Crystal record: Sr3MgFe2O9 (P3m1)

This crystal was modelled from Ba3MgFe2O9 (P-3m1) by replacing Ba by Sr.

VASP relaxed the cell in HSE06, with PBE PAW potentials (O, Mg, Fe, Sr_sv), a 520 eV cutoff, Gaussian smearing of 0.02 eV, 25% exact exchange screened at 0.2 1/Å, and energies, forces and stresses corrected to twice the k-points along each axis by r2SCAN's change. A copy was also relaxed with r2SCAN (VASP) and the machine-learned potential PET-OMat-S.

Computing times, on virtual CPUs of a shared Intel Xeon server
Method | k-points | One run
HSE06 (VASP) | 3×3×3 | not given
r2SCAN (VASP) | 5×5×4 | not given
TASK (VASP) | 5×5×4 | not given
PET-OMat-S | n/a | under 1 s on 1 CPU
PBEsol+DMFT (w2dynamics) | 8×8×6 | 9.2 min on 8 CPUs
One run is the wall time to compute the 15-atom cell from scratch, at fixed geometry with those k-points, plus any analysis of its bands, orbitals and charges, which differs between methods. Semilocal runs correct the energies, forces and stresses of HSE06 (VASP) for a coarse k-mesh, and a single run's time leaves them out. DMFT's k-points and times are for primitive cells, which can have fewer atoms, and one run covers its bands and all the iterations of its loop.

To within 0.02 Å, the relaxed crystal has the higher symmetry P-3m1. In a test of crystals so near a higher symmetry, about one in twenty had stopped over 1 meV per atom short of its minimum. The HSE06 k-mesh is coarse, which can put its gap about 0.05 eV off. Bulk Sr3MgFe2O9 was computed with one antiparallel order, which can lower its symmetry. At its relaxed geometry under PBEsol, the parallel order ends about 25 meV per magnetic atom higher, and no other order was tried. That test may not hold for HSE06, which finds much larger moments.

data_Sr3MgFe2O9
_symmetry_space_group_name_H-M 'P3m1'
_symmetry_Int_Tables_number 156
_cell_length_a 5.413
_cell_length_b 5.413
_cell_length_c 6.672
_cell_angle_alpha 90
_cell_angle_beta 90
_cell_angle_gamma 120
loop_
_atom_site_label
_atom_site_fract_x
_atom_site_fract_y
_atom_site_fract_z
O1 0.5 0 0
O2 0.1755 0.351 0.6792
O3 0.351 0.1755 0.3207
Mg1 0 0 0.5
Fe1 0.3333 0.6667 0.8281
Fe2 0.6667 0.3333 0.172
Sr1 0 0 0.0001
Sr2 0.3333 0.6667 0.3237
Sr3 0.6667 0.3333 0.6763

Property | HSE06 | r2SCAN | PET-OMat-S
Band gap (eV) | 1.24 | 0.51 | n/a
Formation energy (eV/atom) | −2.059 | −2.370 | n/a
Volume per atom (Å³) | 11.29 | 11.29 | 12.03
Bulk modulus (GPa) | n/a | n/a | 106

In HSE06 the gap is indirect; the conduction edge is mainly Fe d. Dynamical mean-field theory (PBEsol+DMFT in w2dynamics; U = 7.2 eV and J = 0.82 eV on Fe d; a static U of 8 eV on O p) describes the paramagnet at 600 K. Such results depend on U and J, and a gap is typically 0.6 eV off. The paramagnet is an insulator, whose states are 15% Fe d just below the gap and 74% just above. It has a gap of about 1.7 eV and unscreened d moments of up to 2.9 μB.

At 0 K, PET-OMat-S finds no imaginary vibration at the zone centre.